Ni4MgIn5Sn2 (P-42m)

This crystal was modelled from PtIn2 (Fm-3m) by replacing 37.5% of the In by Mg in an ordered pattern, then replacing Pt by Ni, then replacing 66.7% of the Mg by Sn in an ordered pattern.

Structure relaxed by r2SCAN in a DFT program. Relaxed separately: PBEsol and the machine-learned potential PET-OMat-S.

Computing times, on virtual CPUs of a shared AMD EPYC server
Method | k-points | One run
r2SCAN | 6×6×6 | 2.1 min on 1 CPU
PBEsol | 6×6×6 | 83 s on 1 CPU
PET-OMat-S | n/a | under 1 s on 1 CPU
PBEsol+DMFT (w2dynamics) | 6×6×6 | not given
One run is the wall time to compute the 12-atom cell from scratch, at fixed geometry with those k-points, plus any analysis of its bands, orbitals and charges, which differs between methods. DMFT's k-points and times are for primitive cells, which can have fewer atoms, and one run covers its bands and all the iterations of its loop.

The properties listed below are for a state with no moment on Ni. The density of states is a broadened average over interpolated bands, and can be 20% or more from the value at the Fermi level itself.

The crystal is tetragonal (P-42m). Its primitive cell in JSON:
{"lattice_angstrom": [[0.0, 0.0, -6.1533], [0.0, -6.1533, 0.0], [-6.1567, 0.0, 0.0]], "species": ["In", "In", "In", "In", "In", "Sn", "Sn", "Mg", "Ni", "Ni", "Ni", "Ni"], "fractional": [[0.75, 0.75, 0.75], [0.75, 0.25, 0.25], [0.25, 0.75, 0.25], [0.25, 0.25, 0.75], [0.75, 0.25, 0.75], [0.25, 0.25, 0.25], [0.75, 0.75, 0.25], [0.25, 0.75, 0.75], [0.9982, 0.0018, 0.0086], [0.9982, 0.4982, 0.4914], [0.5018, 0.0018, 0.4914], [0.5018, 0.4982, 0.0086]]}

Property | r2SCAN | PBEsol | PET-OMat-S
Formation energy (eV/atom) | −0.180 | −0.183 | −0.163
Volume per atom (Å³) | 19.43 | 19.12 | 20.03
Bulk modulus (GPa) | n/a | 91 | 75
Density of states within 0.4 eV of E_F (states/eV per atom) | 0.42 | 0.44 | n/a

It has no band gap in r2SCAN, and the states at the Fermi level are mainly In p and Ni d. Dynamical mean-field theory (PBEsol+DMFT in w2dynamics; U = 8.5 eV and J = 0.93 eV on Ni d) describes the paramagnet at 600 K. Such results depend on U and J. The paramagnet is a Fermi liquid. It has a mass enhancement of 1.1 and no large unscreened d moment.

At 0 K, r2SCAN finds no imaginary vibration at the zone centre. Its r2SCAN energy of mixing from Ni4Mg3In5 and Ni4In5Sn3 in the P-43m structure is −4 meV/atom.